Relaxed structures: W3MoS7Se

One point defect at a time was put into W3MoS7Se: W-on-S antisite (site 5 of 7); Se interstitial; W interstitial. The perfect cell has 24 atoms. Its lattice was held, and the atoms relaxed.

W3MoS7Se (Pm), relaxed in r2SCAN+rVV10:
{"group": "Pm", "cell": {"a": 5.518, "b": 3.187, "c": 12.581, "beta": 90.03}, "sites": [["Mo", "1a", 0.6675, 0, 0.2517], ["S", "1a", 0.3319, 0, 0.1283], ["S", "1a", 0.3328, 0, 0.3752], ["S", "1a", 0.6664, 0, 0.6238], ["S", "1b", 0.167, 0.5, 0.8696], ["S", "1b", 0.1671, 0.5, 0.6215], ["S", "1b", 0.8337, 0.5, 0.3754], ["S", "1b", 0.8341, 0.5, 0.1282], ["Se", "1a", 0.6669, 0, 0.8825], ["W", "1a", 0.331, 0, 0.746], ["W", "1b", 0.1654, 0.5, 0.2519], ["W", "1b", 0.8361, 0.5, 0.746]]}

W3MoS7Se (Pm), relaxed in rVV10:
{"group": "Pm", "cell": {"a": 5.594, "b": 3.232, "c": 12.576, "beta": 90.03}, "sites": [["Mo", "1a", 0.6676, 0, 0.2517], ["S", "1a", 0.3319, 0, 0.1266], ["S", "1a", 0.333, 0, 0.3771], ["S", "1a", 0.6663, 0, 0.6218], ["S", "1b", 0.167, 0.5, 0.8711], ["S", "1b", 0.1672, 0.5, 0.6194], ["S", "1b", 0.8337, 0.5, 0.3772], ["S", "1b", 0.8341, 0.5, 0.1267], ["Se", "1a", 0.6669, 0, 0.885], ["W", "1a", 0.3309, 0, 0.7457], ["W", "1b", 0.1654, 0.5, 0.252], ["W", "1b", 0.8361, 0.5, 0.7457]]}

A neutral W-on-S antisite (site 5 of 7) in W3MoS7Se (Pm), 24-atom cell, spin-polarized, relaxed in r2SCAN+rVV10:
24
Lattice="-5.5182 -3.1872 -0.0014 5.5182 -3.1872 0.0014 0.0031 3.1872 12.5807" pbc="T T T"
W -1.22 -3.187 1.223
S 0.895 -4.747 1.53
S 0.895 -1.627 1.53
S 3.667 -3.187 1.606
Mo -3.581 -3.187 3.053
Mo 1.823 -3.187 3.123
W -0.878 -4.812 3.19
W -0.878 -1.562 3.19
S -1.806 -3.187 4.68
S -4.524 -1.634 4.667
S 0.994 -1.553 4.669
S -1.899 0 4.741
S 1.763 -3.187 7.904
S -0.989 -1.598 7.885
S 4.53 -1.589 7.886
S 1.784 0 7.915
W -1.905 0 9.436
W 0.841 -1.592 9.453
W 3.629 0 9.465
W 0.841 1.592 9.453
S -0.99 -1.567 11.012
S -0.99 1.567 11.012
Se -3.743 0 11.173
Se 1.777 0 11.171

A neutral W-on-S antisite (site 5 of 7) in W3MoS7Se (Pm), 24-atom cell, spin-polarized, relaxed in rVV10:
24
Lattice="-5.5945 -3.2315 -0.0014 5.5945 -3.2315 0.0014 0.0031 3.2315 12.5756" pbc="T T T"
W -1.542 -3.232 1.213
S 0.915 -4.81 1.535
S 0.915 -1.653 1.535
S 3.717 -3.232 1.576
Mo -3.655 -3.232 3.079
Mo 1.861 -3.232 3.139
W -0.913 -4.85 3.181
W -0.913 -1.613 3.181
S -1.848 -3.232 4.722
S -4.609 -1.636 4.706
S 0.985 -1.595 4.708
S -1.894 0 4.752
S -0.969 -1.619 7.843
S 4.625 -1.613 7.844
S 1.821 -3.232 7.868
S 1.835 0 7.873
W 0.885 -1.613 9.438
W -1.897 0 9.416
W 3.707 0 9.443
W 0.885 1.613 9.438
S -0.974 -1.595 11.014
S -0.974 1.595 11.014
Se -3.759 0 11.2
Se 1.833 0 11.188

A neutral Se interstitial in W3MoS7Se (Pm), 24-atom cell, relaxed in r2SCAN+rVV10 (doubtful: the cells may differ in a second way, such as a distortion that only some of them made, so their differences needn't come from the stated change):
25
Lattice="-5.5182 -3.1872 -0.0014 5.5182 -3.1872 0.0014 0.0031 3.1872 12.5807" pbc="T T T"
S 3.277 -4.006 1.834
S -4.987 -2.415 1.841
S -2.259 -3.986 1.851
S 0.516 -2.397 1.984
Mo 1.446 -4.022 3.419
W -1.349 -2.403 3.428
W 4.203 -2.403 3.381
Mo 1.441 -0.79 3.432
S 0.511 -2.408 4.945
S -2.233 -0.793 4.939
S 3.287 -0.823 4.949
S 0.501 0.787 4.942
S -0.347 -3.98 7.477
S -3.135 -2.365 7.503
S 2.387 -2.391 7.516
S -0.358 -0.776 7.481
W -1.281 -2.4 8.991
W 1.496 -0.782 9.022
W -1.287 0.837 9.015
W -4.054 -0.784 9.058
S -0.375 -0.799 10.445
S -0.381 2.419 10.582
Se -3.118 0.817 10.778
Se 2.425 0.805 10.759
Se 0.036 -0.001 12.53

A neutral Se interstitial in W3MoS7Se (Pm), 24-atom cell, relaxed in rVV10 (doubtful: the cells may differ in a second way, such as a distortion that only some of them made, so their differences needn't come from the stated change):
25
Lattice="-5.5945 -3.2315 -0.0014 5.5945 -3.2315 0.0014 0.0031 3.2315 12.5756" pbc="T T T"
S 0.551 -5.662 1.815
S -2.281 -4.023 1.825
S 3.332 -4.047 1.806
S 0.539 -2.404 1.984
Mo 1.478 -4.064 3.418
W -1.361 -2.419 3.428
W 4.271 -2.421 3.372
Mo 1.474 -0.778 3.434
S 0.529 -2.426 4.961
S -2.254 -0.787 4.954
S 3.344 -0.821 4.964
S 0.515 0.815 4.955
S -0.358 -4.052 7.454
S -3.19 -2.412 7.48
S 2.41 -2.441 7.495
S -0.372 -0.803 7.458
W -1.312 -2.457 8.981
W 1.512 -0.811 9.015
W -1.317 0.835 9.008
W -4.12 -0.81 9.059
S -0.395 -0.836 10.439
S -0.398 2.436 10.602
Se -3.169 0.813 10.814
Se 2.45 0.797 10.792
Se 0.028 -0.002 12.524

A neutral W interstitial in W3MoS7Se (Pm), 24-atom cell, spin-polarized, relaxed in r2SCAN+rVV10 (doubtful: the cells may differ in a second way, such as a distortion that only some of them made, so their differences needn't come from the stated change):
25
Lattice="-5.5182 -3.1872 -0.0014 5.5182 -3.1872 0.0014 0.0031 3.1872 12.5807" pbc="T T T"
W 2.87 -3.187 0.122
S 1.931 -4.812 1.587
S -0.821 -3.187 1.613
S 4.739 -3.187 1.595
S 1.931 -1.562 1.587
W 0.087 -4.74 3.185
Mo -2.616 -3.187 3.193
Mo 2.863 -3.187 3.16
W 0.087 -1.635 3.185
S -3.574 -1.58 4.722
S 1.944 -1.608 4.724
S -0.819 0 4.716
S -0.812 -3.187 4.771
S 0.907 -3.187 7.92
S -1.879 -1.604 7.943
S 3.64 -1.583 7.945
S 0.895 0 7.969
W -0.027 -1.633 9.487
W -2.806 0 9.501
W 2.731 0 9.513
W -0.027 1.633 9.487
S -1.851 -1.593 11.073
S -1.851 1.593 11.073
Se -4.621 0 11.231
Se 0.8 0 11.26

A neutral W interstitial in W3MoS7Se (Pm), 24-atom cell, spin-polarized, relaxed in rVV10 (doubtful: the cells may differ in a second way, such as a distortion that only some of them made, so their differences needn't come from the stated change):
25
Lattice="-5.5945 -3.2315 -0.0014 5.5945 -3.2315 0.0014 0.0031 3.2315 12.5756" pbc="T T T"
W 2.911 -3.232 0.125
S 1.965 -4.879 1.603
S -0.827 -3.232 1.637
S 4.813 -3.232 1.609
S 1.965 -1.584 1.603
W 0.095 -4.805 3.232
Mo -2.648 -3.232 3.24
Mo 2.904 -3.232 3.206
W 0.095 -1.658 3.232
S -0.819 -3.232 4.837
S -3.619 -1.603 4.787
S 1.976 -1.629 4.788
S -0.826 0 4.778
S 0.917 -3.232 7.846
S -1.911 -1.628 7.871
S 3.684 -1.604 7.873
S 0.902 0 7.897
W -0.032 -1.658 9.433
W -2.847 0 9.448
W -0.032 1.658 9.433
W 2.761 0 9.463
S -1.88 -1.615 11.047
S -1.88 1.615 11.047
Se -4.688 0 11.215
Se 0.797 0 11.251
